TlCdPCl6 (P312)

TlCdPCl6 was built from TlCdSbCl6 (P312) by replacing Sb by P.

How was it computed?
We optimised the atoms and lattice with plane-wave r2SCAN in our DFT code, keeping the symmetry. We then ran G0W0@PBEsol (VASP) on the result. For comparison we relaxed it with PBEsol (our DFT code).

Computing times, on virtual CPUs of a shared AMD EPYC server
Method | k-points | One run
r2SCAN (our DFT code) | 4×4×4 | 40 s on 1 CPU
PBEsol (our DFT code) | 4×4×4 | 20 s on 1 CPU
GLLB-SC (GPAW) | 4×4×4 | not given
MGGAC (VASP) | 4×4×4 | not given
HSE06 (our DFT code) | 3×3×2 | 50 s on 1 CPU
DD-PBE0 (our DFT code) | 3×3×2 | 59 s on 1 CPU
G0W0@PBEsol (VASP) | 3×3×2 | not given
evGW0@PBEsol (VASP) | 3×3×2 | not given
One run is the wall time to compute the 9-atom cell from scratch, at fixed geometry with those k-points, plus any analysis of its bands, orbitals and charges, which differs between methods. One run of DD-PBE0 (our DFT code) leaves out the run for its permittivity.

A machine-learned potential finds that this structure, once disturbed, distorts and gains at least 54 meV per atom. The G0W0@PBEsol gap is rough, as its basis and k-mesh aren't fully converged. Spin-orbit coupling is left out of the properties listed below, though the crystal holds Tl. The formation energy's elemental references include orthorhombic P.

Where are the atoms?
The crystal is trigonal, P312 (No. 149), with a = 6.573 Å, c = 7.052 Å. Its sites are Cl 6l (0.3781, 0.0230, 0.297); Cd 1d (1/3, 2/3, 1/2); P 1f (2/3, 1/3, 1/2); Tl 1a (0, 0, 0).

What does the calculation predict?
Band gap (eV): r2SCAN gives 2.78, G0W0@PBEsol gives 3.92, PBEsol gives 2.44
Formation energy (eV/atom): r2SCAN gives −0.954, PBEsol gives −0.845
Volume per atom (Å³): r2SCAN gives 29.32, PBEsol gives 28.33
Bulk modulus (GPa): PBEsol gives 20
Harmonic-mean electron mass (m_e): r2SCAN gives 1.598
Harmonic-mean hole mass (m_e): r2SCAN gives 1.15, PBEsol gives 1.13

In r2SCAN the gap is indirect; the valence edge is mainly Cl p and P s; the conduction edge is mainly P p, Cl p and Tl p. The self-consistent evGW0@PBEsol in the program VASP gives a band gap of 4.10 eV.

What is known of its stability?
At 0 K, r2SCAN finds it unstable, with imaginary vibration at the zone centre (down to 60i cm⁻¹).